Relaxed structures: YAl2

In YAl2, every Y atom was replaced by Ti, Er or Hf. Each began in the structure of YAl2, and the atoms and the lattice relaxed within its symmetry.

YAl2 (P6/mmm), relaxed in PBEsol (VASP):
{"group": "P6/mmm", "cell": {"a": 4.518, "c": 3.477}, "sites": [["Al", "2d", "1/3", "2/3", 0.5], ["Y", "1a", 0, 0, 0]]}

YAl2 (P6/mmm), relaxed in vdW-DF3-opt2 (Quantum ESPRESSO):
{"group": "P6/mmm", "cell": {"a": 4.512, "c": 3.527}, "sites": [["Al", "2d", "1/3", "2/3", 0.5], ["Y", "1a", 0, 0, 0]]}

YAl2 (P6/mmm), relaxed in TM (VASP):
{"group": "P6/mmm", "cell": {"a": 4.507, "c": 3.503}, "sites": [["Al", "2d", "1/3", "2/3", 0.5], ["Y", "1a", 0, 0, 0]]}

YAl2 (P6/mmm), relaxed in BLYP (SIESTA):
{"group": "P6/mmm", "cell": {"a": 4.572, "c": 3.686}, "sites": [["Al", "2d", "1/3", "2/3", 0.5], ["Y", "1a", 0, 0, 0]]}

TiAl2 (P6/mmm), relaxed in PBEsol (VASP):
{"group": "P6/mmm", "cell": {"a": 4.344, "c": 2.898}, "sites": [["Al", "2d", "1/3", "2/3", 0.5], ["Ti", "1a", 0, 0, 0]]}

TiAl2 (P6/mmm), relaxed in TM (VASP):
{"group": "P6/mmm", "cell": {"a": 4.337, "c": 2.898}, "sites": [["Al", "2d", "1/3", "2/3", 0.5], ["Ti", "1a", 0, 0, 0]]}

ErAl2 (P6/mmm), spin-polarized, relaxed in r2SCAN (our DFT code):
{"group": "P6/mmm", "cell": {"a": 4.529, "c": 3.419}, "sites": [["Al", "2d", "1/3", "2/3", 0.5], ["Er", "1a", 0, 0, 0]]}

HfAl2 (P6/mmm), unstable to distortion according to a learned potential, relaxed in PBEsol (VASP):
{"group": "P6/mmm", "cell": {"a": 4.4, "c": 3.089}, "sites": [["Al", "2d", "1/3", "2/3", 0.5], ["Hf", "1a", 0, 0, 0]]}

HfAl2 (P6/mmm), unstable to distortion according to a learned potential, relaxed in vdW-DF3-opt2 (Quantum ESPRESSO):
{"group": "P6/mmm", "cell": {"a": 4.404, "c": 3.105}, "sites": [["Al", "2d", "1/3", "2/3", 0.5], ["Hf", "1a", 0, 0, 0]]}

HfAl2 (P6/mmm), unstable to distortion according to a learned potential, relaxed in TM (VASP):
{"group": "P6/mmm", "cell": {"a": 4.391, "c": 3.087}, "sites": [["Al", "2d", "1/3", "2/3", 0.5], ["Hf", "1a", 0, 0, 0]]}

HfAl2 (P6/mmm), unstable to distortion according to a learned potential, relaxed in BLYP (SIESTA):
{"group": "P6/mmm", "cell": {"a": 4.493, "c": 3.177}, "sites": [["Al", "2d", "1/3", "2/3", 0.5], ["Hf", "1a", 0, 0, 0]]}

HfAl2 (P6/mmm), held on the lattice of YAl2, relaxed in PBEsol (VASP):
{"group": "P6/mmm", "cell": {"a": 4.518, "c": 3.477}, "sites": [["Al", "2d", "1/3", "2/3", 0.5], ["Hf", "1a", 0, 0, 0]]}

HfAl2 (P6/mmm), held on the lattice of YAl2, relaxed in TM (VASP):
{"group": "P6/mmm", "cell": {"a": 4.507, "c": 3.502}, "sites": [["Al", "2d", "1/3", "2/3", 0.5], ["Hf", "1a", 0, 0, 0]]}

HfAl2 (P6/mmm), held on the lattice of YAl2, relaxed in r2SCAN (our DFT code):
{"group": "P6/mmm", "cell": {"a": 4.515, "c": 3.58}, "sites": [["Al", "2d", "1/3", "2/3", 0.5], ["Hf", "1a", 0, 0, 0]]}
